Relaxed structures: ZnSnBi2

Films of ZnSnBi2 with (110) faces were cut to different thicknesses. Each has the bulk's composition, and bare surfaces. The in-plane lattice was held at the bulk's, and all atoms relaxed.

The (110) surface of ZnSnBi2 (I-42d), 4.6 Å film, relaxed in r2SCAN:
8
Lattice="8.0111 0.0029 0 -2.7294 7.5318 0 0 0 15.5514" pbc="T T F"
Bi 4.265 2.874 6.206
Bi -1.26 6.308 6.498
Sn 3.832 0.278 7.305
Zn 6.412 3.727 7.599
Zn 2.406 3.726 7.953
Sn 7.837 0.279 8.246
Bi 2.745 6.31 9.053
Bi 0.259 2.872 9.346

The (110) surface of ZnSnBi2 (I-42d), 4.6 Å film, relaxed in PBEsol:
8
Lattice="7.9727 -0.0087 0 -2.7272 7.4917 0 0 0 15.5514" pbc="T T F"
Bi 4.273 2.864 6.195
Bi -1.289 6.26 6.52
Sn 3.79 0.284 7.3
Zn 6.392 3.683 7.626
Zn 2.406 3.688 7.925
Sn 7.776 0.28 8.252
Bi 2.697 6.256 9.031
Bi 0.286 2.868 9.357

The (110) surface of ZnSnBi2 (I-42d), 6.9 Å film, relaxed in r2SCAN:
12
Lattice="8.0111 0.0029 0 -2.7294 7.5318 0 0 0 17.8386" pbc="T T F"
Bi 3.922 2.821 6.324
Bi -1.504 6.52 6.38
Sn 3.806 0.081 7.157
Zn 6.254 3.921 7.209
Bi 0.365 2.925 8.704
Zn 3.319 3.292 8.919
Sn -2.652 7.478 8.919
Bi 2.656 6.194 9.135
Zn 3.729 0.318 10.63
Sn 6.503 3.929 10.682
Bi 3.967 2.886 11.515
Bi -1.36 6.725 11.458

The (110) surface of ZnSnBi2 (I-42d), 6.9 Å film, relaxed in PBEsol:
12
Lattice="7.9727 -0.0087 0 -2.7272 7.4917 0 0 0 17.8386" pbc="T T F"
Bi 3.841 2.69 6.325
Bi -1.56 6.423 6.415
Sn 3.702 -0.001 7.323
Zn 6.087 3.872 7.352
Bi 0.441 2.949 8.577
Zn 3.453 3.16 8.919
Sn -2.681 7.459 8.919
Bi 2.624 6.063 9.261
Zn 3.682 0.441 10.487
Sn 6.509 4.003 10.515
Bi -1.325 6.759 11.423
Bi 4.027 2.955 11.514

The (110) surface of ZnSnBi2 (I-42d), 9.1 Å film, relaxed in r2SCAN:
16
Lattice="8.0111 0.0029 0 -2.7294 7.5318 0 0 0 20.1257" pbc="T T F"
Bi 3.956 2.869 6.272
Bi -1.457 6.576 6.395
Sn 3.822 0.178 7.198
Zn 6.245 3.969 7.182
Zn 2.882 3.522 8.699
Bi 0.178 2.95 8.771
Sn 0.131 0.01 8.917
Bi 2.73 6.298 9.114
Bi 4.095 2.532 11.012
Sn -1.234 3.776 11.209
Bi -1.187 6.716 11.354
Zn 1.517 7.287 11.427
Zn 7.609 0.203 12.944
Sn 2.457 3.944 12.927
Bi -0.092 2.81 13.731
Bi 2.591 6.635 13.854

The (110) surface of ZnSnBi2 (I-42d), 9.1 Å film, relaxed in PBEsol:
16
Lattice="7.9727 -0.0087 0 -2.7272 7.4917 0 0 0 20.1257" pbc="T T F"
Bi 3.931 2.816 6.264
Bi -1.464 6.547 6.433
Zn 6.174 3.946 7.213
Sn 3.793 0.162 7.277
Zn 2.886 3.48 8.675
Bi 0.183 2.971 8.756
Sn 0.136 0.038 8.942
Bi 2.721 6.231 9.161
Bi 4.084 2.485 10.964
Sn -1.228 3.784 11.183
Bi -1.181 6.716 11.369
Zn 1.522 7.225 11.451
Sn 2.429 3.908 12.849
Zn 7.538 0.2 12.913
Bi -0.101 2.801 13.692
Bi 2.567 6.562 13.861
